Cr2Rh3 (I4/mmm)

The starting structure is a calculated one from the Alexandria database (agm003286818).

Method
VASP relaxed the cell in r2SCAN, with PBE PAW potentials (Cr, Rh_pv), a 450 eV cutoff, Gaussian smearing of 0.1 eV. That geometry also served for LDA (VASP). A copy was also relaxed with PBEsol (Quantum ESPRESSO) and the machine-learned potential MACE-MPA-0.

Computing times, on virtual CPUs of a shared Intel Xeon server
Method | k-points | One run
r2SCAN (VASP) | 14×14×14 | not given
PBEsol (Quantum ESPRESSO) | 14×14×14 | 1.9 min on 8 CPUs
LDA (VASP) | 14×14×14 | not given
OFR2 (VASP) | 14×14×14 | not given
TPSS (VASP) | 14×14×14 | not given
MACE-MPA-0 | n/a | under 1 s on 1 CPU
PBEsol+DMFT (w2dynamics) | 16×16×16 | not given
One run is the wall time to compute the 5-atom cell from scratch, at fixed geometry with those k-points, plus any analysis of its bands, orbitals and charges, which differs between methods. DMFT's k-points and times are for primitive cells, which can have fewer atoms, and one run covers its bands and all the iterations of its loop.

The properties listed below are for a state with no moment on Cr. The density of states is a broadened average over interpolated bands, and can be 20% or more from the value at the Fermi level itself. The k-mesh alone can make changes of about 3% in the density of states, so its trend here is hardly resolved. A review of the runs doubts the formation energy from r2SCAN (VASP), as a missing or small moment may come from starting with too little spin, or none.

Structure
data_Cr2Rh3
_symmetry_space_group_name_H-M 'I4/mmm'
_symmetry_Int_Tables_number 139
_cell_length_a 2.651
_cell_length_b 2.651
_cell_length_c 18.274
_cell_angle_alpha 90
_cell_angle_beta 90
_cell_angle_gamma 90
loop_
_atom_site_label
_atom_site_fract_x
_atom_site_fract_y
_atom_site_fract_z
Cr1 0 0 0.4004
Rh1 0 0 0
Rh2 0 0 0.193

Properties
Formation energy (eV/atom): r2SCAN gives 0.058, PBEsol gives −0.082, MACE-MPA-0 gives −0.065
Volume per atom (Å³): r2SCAN gives 12.84, PBEsol gives 12.67, MACE-MPA-0 gives 13.43
Bulk modulus (GPa): MACE-MPA-0 gives 198
Density of states at E_F (states/eV per atom): r2SCAN gives 0.92, PBEsol gives 0.97, LDA gives 1.01

It has no band gap in r2SCAN, and the states at the Fermi level are mainly Cr d and Rh d. Dynamical mean-field theory (PBEsol+DMFT in w2dynamics; U = 4.5 eV and J = 0.7 eV on Cr d; U = 4.5 eV and J = 0.67 eV on Rh d) describes the paramagnet at 600 K. Such results depend on U and J. The paramagnet is a Fermi liquid. It has a mass enhancement of 1.5 and no large unscreened d moment.

Stability
At 0 K, MACE-MPA-0 finds no imaginary vibration in a supercell of 80 atoms. In r2SCAN it is unstable against its elements.